Relaxed structures: MgZr

In MgZr, every Mg atom was replaced by Al, Zn or Cd. Each began in the structure of MgZr, and the atoms and the lattice relaxed within its symmetry.

MgZr (P4/nmm), relaxed in r2SCAN (our DFT code):
{"group": "P4/nmm", "origin": 2, "cell": {"a": 3.078, "c": 9.717}, "sites": [["Mg", "2c", 0.25, 0.25, 0.8759], ["Zr", "2c", 0.25, 0.25, 0.3838]]}

MgZr (P4/nmm), relaxed in PBEsol (our DFT code):
{"group": "P4/nmm", "origin": 2, "cell": {"a": 3.044, "c": 9.625}, "sites": [["Mg", "2c", 0.25, 0.25, 0.8746], ["Zr", "2c", 0.25, 0.25, 0.3836]]}

MgZr (P4/nmm), relaxed in LAK (VASP) (doubtful: it relaxed to a cell whose proportions differ from the given one's by over 8%):
{"group": "P4/nmm", "origin": 2, "cell": {"a": 3.226, "c": 8.963}, "sites": [["Mg", "2c", 0.25, 0.25, 0.8845], ["Zr", "2c", 0.25, 0.25, 0.3737]]}

AlZr (P4/nmm), relaxed in r2SCAN (our DFT code):
{"group": "P4/nmm", "origin": 2, "cell": {"a": 3.164, "c": 7.773}, "sites": [["Al", "2c", 0.25, 0.25, 0.8998], ["Zr", "2c", 0.25, 0.25, 0.346]]}

AlZr (P4/nmm), relaxed in PBEsol (our DFT code):
{"group": "P4/nmm", "origin": 2, "cell": {"a": 3.128, "c": 7.781}, "sites": [["Al", "2c", 0.25, 0.25, 0.8962], ["Zr", "2c", 0.25, 0.25, 0.3487]]}

AlZr (P4/nmm), relaxed in LAK (VASP):
{"group": "P4/nmm", "origin": 2, "cell": {"a": 3.214, "c": 7.764}, "sites": [["Al", "2c", 0.25, 0.25, 0.9038], ["Zr", "2c", 0.25, 0.25, 0.3439]]}

ZnZr (P4/nmm), relaxed in r2SCAN (our DFT code):
{"group": "P4/nmm", "origin": 2, "cell": {"a": 3.065, "c": 7.906}, "sites": [["Zn", "2c", 0.25, 0.25, 0.9065], ["Zr", "2c", 0.25, 0.25, 0.3507]]}

ZnZr (P4/nmm), relaxed in PBEsol (our DFT code):
{"group": "P4/nmm", "origin": 2, "cell": {"a": 3.018, "c": 7.907}, "sites": [["Zn", "2c", 0.25, 0.25, 0.9048], ["Zr", "2c", 0.25, 0.25, 0.351]]}

CdZr (P4/nmm), relaxed in r2SCAN (our DFT code):
{"group": "P4/nmm", "origin": 2, "cell": {"a": 3.153, "c": 8.783}, "sites": [["Cd", "2c", 0.25, 0.25, 0.8838], ["Zr", "2c", 0.25, 0.25, 0.3705]]}

CdZr (P4/nmm), relaxed in LAK (VASP):
{"group": "P4/nmm", "origin": 2, "cell": {"a": 3.243, "c": 8.904}, "sites": [["Cd", "2c", 0.25, 0.25, 0.8822], ["Zr", "2c", 0.25, 0.25, 0.373]]}

AlZr (P4/nmm), held on the lattice of MgZr, relaxed in r2SCAN (our DFT code) (doubtful: two programs disagree under PBEsol):
{"group": "P4/nmm", "origin": 2, "cell": {"a": 3.078, "c": 9.72}, "sites": [["Al", "2c", 0.25, 0.25, 0.8914], ["Zr", "2c", 0.25, 0.25, 0.3173]]}

AlZr (P4/nmm), held on the lattice of MgZr, relaxed in PBEsol (our DFT code) (doubtful: two programs disagree under PBEsol):
{"group": "P4/nmm", "origin": 2, "cell": {"a": 3.044, "c": 9.626}, "sites": [["Al", "2c", 0.25, 0.25, 0.8731], ["Zr", "2c", 0.25, 0.25, 0.3507]]}

AlZr (P4/nmm), held on the lattice of MgZr, relaxed in LAK (VASP) (doubtful: it relaxed to a cell whose proportions differ from the given one's by over 8%):
{"group": "P4/nmm", "origin": 2, "cell": {"a": 3.226, "c": 8.965}, "sites": [["Al", "2c", 0.25, 0.25, 0.8992], ["Zr", "2c", 0.25, 0.25, 0.3191]]}
